Relaxed structures: SnTe

In SnTe, every Te atom was replaced by S or Se. Each began in the structure of SnTe, and the atoms and the lattice relaxed within its symmetry.

SnTe (Pm-3m), unstable to distortion according to a learned potential, relaxed in optPBE-vdW (VASP):
{"group": "Pm-3m", "cell": {"a": 3.933}, "sites": [["Sn", "1a", 0, 0, 0], ["Te", "1b", 0.5, 0.5, 0.5]]}

SnTe (Pm-3m), unstable to distortion according to a learned potential, relaxed in MS2 (GPAW):
{"group": "Pm-3m", "cell": {"a": 3.786}, "sites": [["Sn", "1a", 0, 0, 0], ["Te", "1b", 0.5, 0.5, 0.5]]}

SnS (Pm-3m), unstable to distortion according to a learned potential, relaxed in PBEsol (VASP):
{"group": "Pm-3m", "cell": {"a": 3.468}, "sites": [["S", "1b", 0.5, 0.5, 0.5], ["Sn", "1a", 0, 0, 0]]}

SnS (Pm-3m), unstable to distortion according to a learned potential, relaxed in optPBE-vdW (VASP):
{"group": "Pm-3m", "cell": {"a": 3.586}, "sites": [["S", "1b", 0.5, 0.5, 0.5], ["Sn", "1a", 0, 0, 0]]}

SnS (Pm-3m), unstable to distortion according to a learned potential, relaxed in WC (Quantum ESPRESSO):
{"group": "Pm-3m", "cell": {"a": 3.472}, "sites": [["S", "1b", 0.5, 0.5, 0.5], ["Sn", "1a", 0, 0, 0]]}

SnS (Pm-3m), unstable to distortion according to a learned potential, relaxed in MS2 (GPAW):
{"group": "Pm-3m", "cell": {"a": 3.494}, "sites": [["S", "1b", 0.5, 0.5, 0.5], ["Sn", "1a", 0, 0, 0]]}

SnSe (Pm-3m), unstable to distortion according to a learned potential, relaxed in optPBE-vdW (VASP):
{"group": "Pm-3m", "cell": {"a": 3.721}, "sites": [["Se", "1b", 0.5, 0.5, 0.5], ["Sn", "1a", 0, 0, 0]]}

SnSe (Pm-3m), unstable to distortion according to a learned potential, relaxed in MS2 (GPAW):
{"group": "Pm-3m", "cell": {"a": 3.604}, "sites": [["Se", "1b", 0.5, 0.5, 0.5], ["Sn", "1a", 0, 0, 0]]}

SnSe (Pm-3m), held on the lattice of SnTe, relaxed in r2SCAN (VASP):
{"group": "Pm-3m", "cell": {"a": 3.883}, "sites": [["Se", "1b", 0.5, 0.5, 0.5], ["Sn", "1a", 0, 0, 0]]}

SnSe (Pm-3m), held on the lattice of SnTe, relaxed in PBEsol (VASP):
{"group": "Pm-3m", "cell": {"a": 3.809}, "sites": [["Se", "1b", 0.5, 0.5, 0.5], ["Sn", "1a", 0, 0, 0]]}

SnSe (Pm-3m), held on the lattice of SnTe, relaxed in optPBE-vdW (VASP):
{"group": "Pm-3m", "cell": {"a": 3.933}, "sites": [["Se", "1b", 0.5, 0.5, 0.5], ["Sn", "1a", 0, 0, 0]]}

SnSe (Pm-3m), held on the lattice of SnTe, relaxed in WC (Quantum ESPRESSO):
{"group": "Pm-3m", "cell": {"a": 3.812}, "sites": [["Se", "1b", 0.5, 0.5, 0.5], ["Sn", "1a", 0, 0, 0]]}

SnSe (Pm-3m), held on the lattice of SnTe, relaxed in MS2 (GPAW):
{"group": "Pm-3m", "cell": {"a": 3.786}, "sites": [["Se", "1b", 0.5, 0.5, 0.5], ["Sn", "1a", 0, 0, 0]]}
